Relaxed structures: TiCoPtAl

In TiCoPtAl, one Ti atom in 8 was replaced by V or Nb. All runs used one cell of 32 atoms, in which the atoms and the lattice relaxed.

V substituting for Ti in TiCoPtAl (I-4m2), 1 in 8, spin-polarized, relaxed in PBEsol:
{"group": "I-4m2", "cell": {"a": 7.784, "c": 14.074}, "sites": [["Al", "2c", 0, 0.5, 0.25], ["Al", "2d", 0, 0.5, 0.75], ["Al", "4e", 0, 0, 0.2525], ["Al", "8g", 0.2456, 0.2456, 0], ["Co", "8i", 0, 0.247, 0.1258], ["Co", "8i", 0, 0.2499, 0.6243], ["Pt", "8i", 0, 0.2474, 0.8737], ["Pt", "8i", 0, 0.2508, 0.3764], ["Ti", "2b", 0, 0, 0.5], ["Ti", "4f", 0, 0.5, 0.5015], ["Ti", "8h", 0.2492, 0.2508, 0.25], ["V", "2a", 0, 0, 0]]}

Nb substituting for Ti in TiCoPtAl (I-4m2), 1 in 8, relaxed in PBEsol:
{"group": "I-4m2", "cell": {"a": 7.817, "c": 14.128}, "sites": [["Al", "2c", 0, 0.5, 0.25], ["Al", "2d", 0, 0.5, 0.75], ["Al", "4e", 0, 0, 0.2516], ["Al", "8g", 0.2493, 0.2493, 0.5], ["Co", "8i", 0, 0.2494, 0.1259], ["Co", "8i", 0, 0.2495, 0.6242], ["Nb", "2a", 0, 0, 0], ["Pt", "8i", 0, 0.2504, 0.3751], ["Pt", "8i", 0, 0.2519, 0.8716], ["Ti", "2b", 0, 0, 0.5], ["Ti", "4f", 0, 0.5, 0.5006], ["Ti", "8h", 0.2491, 0.2509, 0.25]]}

Nb substituting for Ti in TiCoPtAl (I-4m2), 1 in 8, relaxed in HSE06:
{"group": "I-4m2", "cell": {"a": 7.86, "c": 14.056}, "sites": [["Al", "2c", 0, 0.5, 0.25], ["Al", "2d", 0, 0.5, 0.75], ["Al", "4e", 0, 0, 0.2513], ["Al", "8g", 0.2479, 0.2479, 0.5], ["Co", "8i", 0, 0.2497, 0.1251], ["Co", "8i", 0, 0.2502, 0.625], ["Nb", "2a", 0, 0, 0], ["Pt", "8i", 0, 0.2504, 0.3748], ["Pt", "8i", 0, 0.2513, 0.8729], ["Ti", "2b", 0, 0, 0.5], ["Ti", "4f", 0, 0.5, 0.5002], ["Ti", "8h", 0.2496, 0.2504, 0.25]]}
